Crystal record: Rb2Zn2PAs (P3m1)

This crystal was modelled from Rb2Sn2PAs (P3m1) by replacing Sn by Ge, then replacing Ge by Zn.

How was it computed?
Structure relaxed by PBEsol in the program VASP. Also run on that structure: the hybrid HSE06 (VASP) and the hybrid HSE12s (VASP). Relaxed separately: the machine-learned potential PET-MAD-S 1.6.

Computing times, on virtual CPUs of a shared Intel Xeon server
Method | k-points | One run
PBEsol (VASP) | 11×11×3 | 2.3 min on 1 CPU
HSE06 (VASP) | 6×6×2 | 7.7 min on 16 CPUs
HSE12s (VASP) | 6×6×2 | 8.8 min on 16 CPUs
PET-MAD-S 1.6 | n/a | under 1 s on 1 CPU
One run is the wall time to compute the 6-atom cell from scratch, at fixed geometry with those k-points, plus any analysis of its bands, orbitals and charges, which differs between methods.

A machine-learned potential finds that this structure, once disturbed, distorts and gains at least 77 meV per atom. The formation energy's elemental references include orthorhombic P. HSE12s is a refit of the screened hybrid HSE06, with more exact exchange of half the range.

Where are the atoms?
data_Rb2Zn2PAs
_symmetry_space_group_name_H-M 'P3m1'
_symmetry_Int_Tables_number 156
_cell_length_a 4.148
_cell_length_b 4.148
_cell_length_c 11.705
_cell_angle_alpha 90
_cell_angle_beta 90
_cell_angle_gamma 120
loop_
_atom_site_label
_atom_site_fract_x
_atom_site_fract_y
_atom_site_fract_z
P1 0.3333 0.6667 0.2142
As1 0 0 0.7139
Rb1 0 0 0.0049
Rb2 0.3333 0.6667 0.4992
Zn1 0.6667 0.3333 0.227
Zn2 0.6667 0.3333 0.73

What does the calculation predict?
Band gap (eV): PBEsol gives 0.00, HSE06 gives 0.61, HSE12s gives 0.60
Formation energy (eV/atom): PBEsol gives −0.317, PET-MAD-S 1.6 gives −0.465
Volume per atom (Å³): PBEsol gives 29.08, PET-MAD-S 1.6 gives 29.19
Highest TO phonon at Γ (cm⁻¹): PBEsol gives 276, PET-MAD-S 1.6 gives 279

It has no band gap in PBEsol.

What is known of its stability?
At 0 K, PBEsol finds it unstable, with imaginary vibration at the zone centre (down to 27i cm⁻¹).